Relaxed structures: Mg3Pd6Ag2Au

Biaxial strain was applied to Mg3Pd6Ag2Au in the (001) plane. Positive strain is tensile. Indices refer to the conventional cell of the ordered crystal (C2/m). On the tetragonal axes of the simpler crystal in which Au and Ag aren't told apart, (001) is of the type {111}. The atoms and the rest of the lattice relaxed, so that the only stress is the imposed one.

Mg3Pd6Ag2Au (C2/m), -0.8% biaxial strain in the (001) plane, relaxed in r2SCAN:
{"group": "C2/m", "cell": {"a": 9.364, "b": 5.797, "c": 6.961, "beta": 95.98}, "sites": [["Ag", "4i", 0.1649, 0, 0.6656], ["Au", "2b", 0, 0.5, 0], ["Mg", "2a", 0, 0, 0], ["Mg", "4i", 0.1642, 0.5, 0.6687], ["Pd", "4e", 0.25, 0.25, 0], ["Pd", "8j", 0.0854, 0.2498, 0.334]]}

Mg3Pd6Ag2Au (C2/m), -0.8% biaxial strain in the (001) plane, relaxed in PBEsol:
{"group": "C2/m", "cell": {"a": 9.365, "b": 5.708, "c": 6.903, "beta": 94.45}, "sites": [["Ag", "4i", 0.1659, 0.5, 0.1654], ["Au", "2c", 0, 0, 0.5], ["Mg", "2d", 0, 0.5, 0.5], ["Mg", "4i", 0.1653, 0, 0.1681], ["Pd", "4f", 0.25, 0.25, 0.5], ["Pd", "8j", 0.0843, 0.2502, 0.8337]]}

Mg3Pd6Ag2Au (C2/m), -0.8% biaxial strain in the (001) plane, relaxed in HSE06:
{"group": "C2/m", "cell": {"a": 9.338, "b": 5.863, "c": 6.989, "beta": 97.25}, "sites": [["Ag", "4i", 0.1647, 0, 0.6656], ["Au", "2b", 0, 0.5, 0], ["Mg", "2a", 0, 0, 0], ["Mg", "4i", 0.1643, 0.5, 0.6689], ["Pd", "4e", 0.25, 0.25, 0], ["Pd", "8j", 0.0853, 0.2502, 0.3336]]}

Mg3Pd6Ag2Au (C2/m), +0.8% biaxial strain in the (001) plane, relaxed in r2SCAN:
{"group": "C2/m", "cell": {"a": 9.514, "b": 5.891, "c": 6.879, "beta": 95.9}, "sites": [["Ag", "4i", 0.1651, 0.5, 0.1656], ["Au", "2c", 0, 0, 0.5], ["Mg", "2d", 0, 0.5, 0.5], ["Mg", "4i", 0.1641, 0, 0.1687], ["Pd", "4f", 0.25, 0.25, 0.5], ["Pd", "8j", 0.0852, 0.2503, 0.8338]]}

Mg3Pd6Ag2Au (C2/m), +0.8% biaxial strain in the (001) plane, relaxed in PBEsol:
{"group": "C2/m", "cell": {"a": 9.516, "b": 5.8, "c": 6.826, "beta": 94.61}, "sites": [["Ag", "4i", 0.166, 0.5, 0.1655], ["Au", "2c", 0, 0, 0.5], ["Mg", "2d", 0, 0.5, 0.5], ["Mg", "4i", 0.1652, 0, 0.1681], ["Pd", "4f", 0.25, 0.25, 0.5], ["Pd", "8j", 0.0842, 0.2503, 0.8336]]}

Mg3Pd6Ag2Au (C2/m), +0.8% biaxial strain in the (001) plane, relaxed in HSE06:
{"group": "C2/m", "cell": {"a": 9.488, "b": 5.958, "c": 6.912, "beta": 97.21}, "sites": [["Ag", "4i", 0.165, 0.5, 0.1656], ["Au", "2c", 0, 0, 0.5], ["Mg", "2d", 0, 0.5, 0.5], ["Mg", "4i", 0.1642, 0, 0.1689], ["Pd", "4f", 0.25, 0.25, 0.5], ["Pd", "8j", 0.0851, 0.2498, 0.8335]]}

Mg3Pd6Ag2Au (C2/m), +1.6% biaxial strain in the (001) plane, relaxed in r2SCAN:
{"group": "C2/m", "cell": {"a": 9.59, "b": 5.938, "c": 6.838, "beta": 95.86}, "sites": [["Ag", "4i", 0.1653, 0.5, 0.1656], ["Au", "2c", 0, 0, 0.5], ["Mg", "2d", 0, 0.5, 0.5], ["Mg", "4i", 0.1641, 0, 0.1687], ["Pd", "4f", 0.25, 0.25, 0.5], ["Pd", "8j", 0.0851, 0.2503, 0.8338]]}

Mg3Pd6Ag2Au (C2/m), +1.6% biaxial strain in the (001) plane, relaxed in PBEsol:
{"group": "C2/m", "cell": {"a": 9.591, "b": 5.846, "c": 6.787, "beta": 94.65}, "sites": [["Ag", "4i", 0.1661, 0, 0.6655], ["Au", "2b", 0, 0.5, 0], ["Mg", "2a", 0, 0, 0], ["Mg", "4i", 0.1651, 0.5, 0.6681], ["Pd", "4e", 0.25, 0.25, 0], ["Pd", "8j", 0.0842, 0.2497, 0.3336]]}

Mg3Pd6Ag2Au (C2/m), +1.6% biaxial strain in the (001) plane, relaxed in HSE06:
{"group": "C2/m", "cell": {"a": 9.563, "b": 6.005, "c": 6.874, "beta": 97.21}, "sites": [["Ag", "4i", 0.1651, 0.5, 0.1655], ["Au", "2c", 0, 0, 0.5], ["Mg", "2d", 0, 0.5, 0.5], ["Mg", "4i", 0.1641, 0, 0.169], ["Pd", "4f", 0.25, 0.25, 0.5], ["Pd", "8j", 0.0851, 0.2499, 0.8334]]}

Mg3Pd6Ag2Au (C2/m), +1.6% biaxial strain in the (001) plane, other dimensions held, relaxed in r2SCAN:
{"group": "C2/m", "cell": {"a": 9.59, "b": 5.938, "c": 6.922, "beta": 96.03}, "sites": [["Ag", "4i", 0.165, 0.5, 0.1653], ["Au", "2c", 0, 0, 0.5], ["Mg", "2d", 0, 0.5, 0.5], ["Mg", "4i", 0.164, 0, 0.1689], ["Pd", "4f", 0.25, 0.25, 0.5], ["Pd", "8j", 0.0852, 0.2502, 0.8336]]}

Mg3Pd6Ag2Au (C2/m), +1.6% biaxial strain in the (001) plane, other dimensions held, relaxed in PBEsol:
{"group": "C2/m", "cell": {"a": 9.591, "b": 5.846, "c": 6.866, "beta": 94.61}, "sites": [["Ag", "4i", 0.166, 0, 0.6652], ["Au", "2b", 0, 0.5, 0], ["Mg", "2a", 0, 0, 0], ["Mg", "4i", 0.1651, 0.5, 0.6682], ["Pd", "4e", 0.25, 0.25, 0], ["Pd", "8j", 0.0842, 0.2498, 0.3334]]}

Mg3Pd6Ag2Au (C2/m), +1.6% biaxial strain in the (001) plane, other dimensions held, relaxed in HSE06:
{"group": "C2/m", "cell": {"a": 9.563, "b": 6.005, "c": 6.951, "beta": 97.3}, "sites": [["Ag", "4i", 0.1648, 0.5, 0.1653], ["Au", "2c", 0, 0, 0.5], ["Mg", "2d", 0, 0.5, 0.5], ["Mg", "4i", 0.1641, 0, 0.1691], ["Pd", "4f", 0.25, 0.25, 0.5], ["Pd", "8j", 0.0852, 0.2496, 0.8333]]}
